Triclinic AcLaTl2Te3Se from first principles

AcLaTl2Te3Se was modelled from AcLaTl2Se4 (P2/m) by replacing 75% of the Se by Te in an ordered pattern, then rearranging the Te and Se atoms into a pattern of space group P1.

The geometry is from HSE06 (our DFT code, 590 eV cutoff). Values from r2SCAN (our DFT code) and the machine-learned potential PET-OMat-S follow a separate relaxation.

Computing times, on virtual CPUs of a shared Intel Xeon server
Method | k-points | One run
HSE06 (our DFT code) | 4×4×4 | 5 min on 16 CPUs
HSE06 (VASP) | 2×2×2 | not given
r2SCAN (our DFT code) | 4×4×4 | 3.1 min on 8 CPUs
r2SCAN+rVV10 (our DFT code) | 4×4×4 | 1.9 min on 6 CPUs
B3LYP (our DFT code) | 2×2×2 | 82 s on 4 CPUs
PET-OMat-S | n/a | under 1 s on 1 CPU
One run is the wall time to compute the 16-atom cell from scratch, at fixed geometry with those k-points, plus any analysis of its bands, orbitals and charges, which differs between methods. Semilocal runs correct the energies, forces and stresses of HSE06 (VASP) for a coarse k-mesh, and a single run's time leaves them out.

Spin-orbit coupling is left out of the properties listed below, though the crystal holds Ac, Te and Tl.

The crystal is triclinic (P1). Its primitive cell in extended XYZ format, in Å:
16
Lattice="-8.092 -4.6701 -0.0012 8.0942 -4.674 0.0032 -2.6952 4.671 8.0816" pbc="T T T"
Te -0.058 0.002 5.892
Te -2.657 -4.658 2.212
Te -2.648 -0.016 2.224
Te -6.781 -2.337 2.191
Te 1.301 -2.335 2.209
Te -3.982 -2.341 5.945
Se -0.071 -4.676 5.592
Se 4.124 -2.331 5.627
La -1.377 -6.95 4.115
La -1.316 -2.398 4.1
Tl -2.663 4.63 8.071
Tl -0.012 -4.628 0.012
Tl -4.062 -2.316 0.088
Tl 4.047 -2.355 0.061
Ac 2.726 -0.043 4.105
Ac -5.419 0.041 4.142

Property | HSE06 | r2SCAN | PET-OMat-S
Band gap (eV) | 1.81 | 1.62 | n/a
Formation energy (eV/atom) | −1.400 | −1.427 | −1.231
Volume per atom (Å³) | 38.21 | 38.17 | 38.54
Bulk modulus (GPa) | n/a | n/a | 25

In HSE06 the gap is indirect; the valence edge is mainly Te p and Tl s; the conduction edge is mainly La d and Ac d. PBEsol in our DFT code disagrees on the band gap, giving 1.04 eV. The hybrid B3LYP in our DFT code disagrees on the band gap, giving 2.38 eV.

At 0 K, PET-OMat-S finds no imaginary vibration at the zone centre.